Relaxed structures: ZrTiCSe

In ZrTiCSe, one Se atom in 7 was replaced by P, S or Te. All runs used one cell of 28 atoms, in which the atoms and the lattice relaxed.

ZrTiCSe (R3m), relaxed in PBEsol (Quantum ESPRESSO):
{"group": "R3m", "cell": {"a": 3.353, "c": 18.136}, "sites": [["C", "3a", 0, 0, 0.2555], ["Se", "3a", 0, 0, 0.7447], ["Ti", "3a", 0, 0, 0.9783], ["Zr", "3a", 0, 0, 0.5214]]}

P substituting for Se in ZrTiCSe (R3m), 1 in 7, relaxed in PBEsol (Quantum ESPRESSO):
{"group": "R3", "cell": {"a": 8.857, "c": 18.018}, "sites": [["C", "3a", 0, 0, 0.7443], ["C", "9b", 0.0467, 0.8085, 0.4113], ["C", "9b", 0.1426, 0.4287, 0.7445], ["P", "3a", 0, 0, 0.2556], ["Se", "9b", 0.0473, 0.8101, 0.9221], ["Se", "9b", 0.1428, 0.4294, 0.2555], ["Ti", "3a", 0, 0, 0.0217], ["Ti", "9b", 0.0491, 0.8092, 0.6882], ["Ti", "9b", 0.1503, 0.4365, 0.0188], ["Zr", "3a", 0, 0, 0.4791], ["Zr", "9b", 0.0482, 0.8136, 0.1476], ["Zr", "9b", 0.143, 0.4275, 0.4784]]}

S substituting for Se in ZrTiCSe (R3m), 1 in 7, relaxed in PBEsol (Quantum ESPRESSO):
{"group": "R3", "cell": {"a": 8.856, "c": 18.034}, "sites": [["C", "3a", 0, 0, 0.7443], ["C", "9b", 0.0464, 0.8083, 0.4112], ["C", "9b", 0.1416, 0.4284, 0.7444], ["S", "3a", 0, 0, 0.2549], ["Se", "9b", 0.0482, 0.81, 0.9221], ["Se", "9b", 0.1429, 0.4282, 0.2553], ["Ti", "3a", 0, 0, 0.0218], ["Ti", "9b", 0.0482, 0.8092, 0.6883], ["Ti", "9b", 0.1462, 0.4324, 0.0205], ["Zr", "3a", 0, 0, 0.4788], ["Zr", "9b", 0.0472, 0.8116, 0.1465], ["Zr", "9b", 0.143, 0.428, 0.4785]]}

Te substituting for Se in ZrTiCSe (R3m), 1 in 7, relaxed in PBEsol (Quantum ESPRESSO):
{"group": "R3", "cell": {"a": 8.9, "c": 18.335}, "sites": [["C", "3a", 0, 0, 0.7448], ["C", "9b", 0.0498, 0.8116, 0.4109], ["C", "9b", 0.1453, 0.4289, 0.7447], ["Se", "9b", 0.0464, 0.8089, 0.9217], ["Se", "9b", 0.143, 0.4297, 0.2554], ["Te", "3a", 0, 0, 0.256], ["Ti", "3a", 0, 0, 0.0217], ["Ti", "9b", 0.0469, 0.8103, 0.6884], ["Ti", "9b", 0.1373, 0.4224, 0.0235], ["Zr", "3a", 0, 0, 0.4779], ["Zr", "9b", 0.0484, 0.8062, 0.1432], ["Zr", "9b", 0.1428, 0.4295, 0.4787]]}
